Relaxed structures: CaMg6Zn6

Films of CaMg6Zn6 with (10-11) faces were cut to different thicknesses. Each has the bulk's composition, and bare surfaces. Indices refer to the conventional cell of the ordered crystal (P6/mmm). The in-plane lattice was held at the bulk's, and all atoms relaxed.

CaMg6Zn6 (P6/mmm), relaxed in PBEsol:
{"group": "P6/mmm", "cell": {"a": 5.383, "c": 9.531}, "sites": [["Ca", "1a", 0, 0, 0], ["Mg", "2c", "1/3", "2/3", 0], ["Mg", "2d", "1/3", "2/3", 0.5], ["Mg", "2e", 0, 0, 0.346], ["Zn", "6i", 0, 0.5, 0.2414]]}

CaMg6Zn6 (P6/mmm), relaxed in r2SCAN+D3(BJ)-ATM:
{"group": "P6/mmm", "cell": {"a": 5.373, "c": 9.502}, "sites": [["Ca", "1a", 0, 0, 0], ["Mg", "2c", "1/3", "2/3", 0], ["Mg", "2d", "1/3", "2/3", 0.5], ["Mg", "2e", 0, 0, 0.3466], ["Zn", "6i", 0, 0.5, 0.2411]]}

The (10-11) surface of CaMg6Zn6 (P6/mmm), 4.2 Å film, relaxed in r2SCAN:
13
Lattice="5.4063 0 0 -2.7032 10.6461 0 0 0 15.8967" pbc="T T F"
Mg 0 1.335 6.215
Mg 2.703 5.244 6.525
Zn -1.302 9.629 6.949
Zn 1.302 9.629 6.949
Zn 0 3.974 7.004
Mg 0 7.011 7.259
Ca 2.703 2.056 7.948
Mg 2.703 7.746 8.637
Zn 0 0.138 8.893
Zn 1.401 5.129 8.948
Zn 4.005 5.129 8.948
Mg 0 9.514 9.372
Mg 0 2.777 9.681

The (10-11) surface of CaMg6Zn6 (P6/mmm), 4.2 Å film, relaxed in PBEsol:
13
Lattice="5.3828 0 0 -2.6914 10.6093 0 0 0 15.8967" pbc="T T F"
Mg 0 1.331 6.185
Mg 2.691 5.181 6.506
Zn 0 3.937 7.027
Zn -1.302 9.589 6.95
Zn 1.302 9.589 6.95
Mg 0 6.993 7.241
Ca 2.691 2.049 7.948
Mg 2.691 7.714 8.656
Zn 0 0.161 8.87
Zn 1.389 5.118 8.946
Zn 3.993 5.118 8.946
Mg 0 9.526 9.391
Mg 0 2.766 9.712

The (10-11) surface of CaMg6Zn6 (P6/mmm), 4.2 Å film, relaxed in r2SCAN+D3(BJ)-ATM:
13
Lattice="5.3733 0 0 -2.6866 10.5809 0 0 0 15.8967" pbc="T T F"
Mg 0 1.33 6.194
Mg 2.687 5.201 6.527
Zn -1.297 9.565 6.939
Zn 1.297 9.565 6.939
Zn 0 3.948 7.003
Mg 0 6.966 7.246
Ca 2.687 2.043 7.948
Mg 2.687 7.702 8.651
Zn 0 0.138 8.894
Zn 1.39 5.103 8.958
Zn 3.984 5.103 8.958
Mg 0 9.466 9.37
Mg 0 2.757 9.702

The (10-11) surface of CaMg6Zn6 (P6/mmm), 8.4 Å film, relaxed in r2SCAN:
26
Lattice="5.4063 0 0 -2.7032 10.6461 0 0 0 20.0841" pbc="T T F"
Mg 0 1.263 6.186
Mg 2.703 5.243 6.57
Zn 0 4.044 6.876
Zn -1.296 9.598 6.961
Zn 1.296 9.598 6.961
Mg 0 6.979 7.241
Ca 2.703 2.047 7.759
Mg 2.703 7.708 8.655
Zn 0 0.046 8.933
Zn 1.351 5.115 9.027
Zn 4.055 5.115 9.027
Mg 0 2.748 9.347
Mg 0 9.777 9.503
Mg 0 7.036 10.581
Mg 2.703 3.42 10.737
Zn 1.352 1.053 11.057
Zn 4.055 1.053 11.057
Zn 2.703 6.121 11.151
Mg 2.703 9.105 11.429
Ca 0 4.121 12.325
Mg 0 9.834 12.844
Zn -1.296 7.216 13.123
Zn 1.296 7.216 13.123
Zn 2.703 2.123 13.208
Mg 0 0.925 13.514
Mg 2.703 4.905 13.898

The (10-11) surface of CaMg6Zn6 (P6/mmm), 8.4 Å film, relaxed in PBEsol:
26
Lattice="5.3828 0 0 -2.6914 10.6093 0 0 0 20.0841" pbc="T T F"
Mg 0 1.278 6.192
Mg 2.691 5.179 6.564
Zn 0 4.029 6.899
Zn -1.292 9.574 6.977
Zn 1.292 9.574 6.977
Mg 0 6.962 7.221
Ca 2.691 2.018 7.781
Mg 2.691 7.681 8.65
Zn 0 0.045 8.946
Zn 1.346 5.104 9.022
Zn 4.037 5.104 9.022
Mg 0 2.74 9.356
Mg 0 9.743 9.511
Mg 0 7.013 10.573
Mg 2.691 3.406 10.728
Zn 1.345 1.042 11.062
Zn 4.037 1.042 11.062
Zn 2.691 6.101 11.138
Mg 2.691 9.074 11.434
Ca 0 4.128 12.303
Mg 0 9.793 12.863
Zn -1.292 7.181 13.107
Zn 1.292 7.181 13.107
Zn 2.691 2.117 13.185
Mg 0 0.967 13.52
Mg 2.691 4.868 13.892

The (10-11) surface of CaMg6Zn6 (P6/mmm), 8.4 Å film, relaxed in r2SCAN+D3(BJ)-ATM:
26
Lattice="5.3733 0 0 -2.6866 10.5809 0 0 0 20.0841" pbc="T T F"
Mg 0 1.262 6.19
Mg 2.687 5.216 6.579
Zn 0 4.024 6.889
Zn -1.291 9.535 6.963
Zn 1.291 9.535 6.963
Mg 0 6.938 7.25
Ca 2.687 2.034 7.772
Mg 2.687 7.663 8.666
Zn 0 0.045 8.934
Zn 1.343 5.086 9.036
Zn 4.03 5.086 9.036
Mg 0 2.732 9.349
Mg 0 9.713 9.496
Mg 0 6.998 10.588
Mg 2.687 3.398 10.735
Zn 1.343 1.044 11.048
Zn 4.03 1.044 11.048
Zn 2.687 6.085 11.15
Mg 2.687 9.048 11.418
Ca 0 4.096 12.313
Mg 0 9.773 12.834
Zn -1.291 7.176 13.121
Zn 1.291 7.176 13.121
Zn 2.687 2.106 13.195
Mg 0 0.913 13.505
Mg 2.687 4.867 13.894

The (10-11) surface of CaMg6Zn6 (P6/mmm), 12.6 Å film, relaxed in r2SCAN:
39
Lattice="5.4063 0 0 -2.7032 10.6461 0 0 0 24.2714" pbc="T T F"
Mg 0 1.243 6.193
Mg 2.703 5.188 6.618
Zn 0 4.044 6.888
Zn -1.283 9.583 6.968
Zn 1.283 9.583 6.968
Mg 0 6.978 7.224
Ca 2.703 1.992 7.759
Mg 2.703 7.699 8.656
Zn 0 0 8.931
Zn 1.323 5.134 9.058
Zn 4.084 5.134 9.058
Mg 0 2.702 9.287
Mg 0 9.785 9.522
Mg 2.703 3.391 10.683
Mg 0 7.074 10.656
Zn 1.33 1.045 11.085
Zn 4.076 1.045 11.085
Zn 2.703 6.12 11.123
Mg 2.703 9.088 11.448
Ca 0 4.112 12.136
Mg 0 9.782 12.823
Zn 2.703 2.103 13.148
Zn -1.33 7.179 13.186
Zn 1.33 7.179 13.186
Mg 0 1.149 13.615
Mg 2.703 4.832 13.588
Mg 2.703 9.085 14.75
Mg 0 5.522 14.985
Zn 1.323 3.089 15.213
Zn 4.084 3.089 15.213
Zn 0 8.223 15.34
Mg 2.703 0.524 15.616
Ca 2.703 6.232 16.512
Mg 0 1.245 17.047
Zn -1.42 9.287 17.303
Zn 1.42 9.287 17.303
Zn 0 4.179 17.384
Mg 2.703 3.035 17.653
Mg 0 6.98 18.078

The (10-11) surface of CaMg6Zn6 (P6/mmm), 12.6 Å film, relaxed in PBEsol:
39
Lattice="5.3828 0 0 -2.6914 10.6093 0 0 0 24.2714" pbc="T T F"
Mg 0 1.27 6.207
Mg 2.691 5.13 6.621
Zn 0 4.037 6.918
Zn -1.282 9.565 6.988
Zn 1.282 9.565 6.988
Mg 0 6.964 7.217
Ca 2.691 1.963 7.792
Mg 2.691 7.674 8.656
Zn 0 0.008 8.952
Zn 1.32 5.124 9.063
Zn 4.063 5.124 9.063
Mg 0 2.698 9.302
Mg 0 9.746 9.534
Mg 2.691 3.382 10.69
Mg 0 7.044 10.663
Zn 1.326 1.037 11.093
Zn 4.057 1.037 11.093
Zn 2.691 6.107 11.123
Mg 2.691 9.055 11.445
Ca 0 4.097 12.136
Mg 0 9.749 12.826
Zn 2.691 2.088 13.148
Zn -1.326 7.158 13.178
Zn 1.326 7.158 13.178
Mg 0 1.151 13.609
Mg 2.691 4.813 13.582
Mg 2.691 9.058 14.737
Mg 0 5.497 14.97
Zn 1.32 3.071 15.208
Zn 4.063 3.071 15.208
Zn 0 8.187 15.32
Mg 2.691 0.521 15.615
Ca 2.691 6.232 16.48
Mg 0 1.231 17.055
Zn -1.409 9.239 17.283
Zn 1.409 9.239 17.283
Zn 0 4.158 17.354
Mg 2.691 3.065 17.651
Mg 0 6.925 18.064

The (10-11) surface of CaMg6Zn6 (P6/mmm), 12.6 Å film, relaxed in r2SCAN+D3(BJ)-ATM:
39
Lattice="5.3733 0 0 -2.6866 10.5809 0 0 0 24.2714" pbc="T T F"
Mg 0 1.245 6.209
Mg 2.687 5.163 6.633
Zn 0 4.023 6.911
Zn -1.28 9.522 6.983
Zn 1.28 9.522 6.983
Mg 0 6.936 7.244
Ca 2.687 1.983 7.785
Mg 2.687 7.655 8.679
Zn 0 0 8.947
Zn 1.317 5.104 9.074
Zn 4.057 5.104 9.074
Mg 0 2.688 9.303
Mg 0 9.719 9.528
Mg 2.687 3.372 10.693
Mg 0 7.033 10.667
Zn 1.323 1.036 11.087
Zn 4.051 1.036 11.087
Zn 2.687 6.086 11.132
Mg 2.687 9.033 11.453
Ca 0 4.086 12.136
Mg 0 9.721 12.818
Zn 2.687 2.087 13.139
Zn -1.323 7.137 13.184
Zn 1.323 7.137 13.184
Mg 0 1.14 13.605
Mg 2.687 4.801 13.578
Mg 2.687 9.034 14.744
Mg 0 5.485 14.969
Zn 1.317 3.069 15.198
Zn 4.057 3.069 15.198
Zn 0 8.172 15.324
Mg 2.687 0.518 15.593
Ca 2.687 6.189 16.487
Mg 0 1.237 17.028
Zn -1.407 9.232 17.289
Zn 1.407 9.232 17.289
Zn 0 4.15 17.36
Mg 2.687 3.01 17.638
Mg 0 6.928 18.062
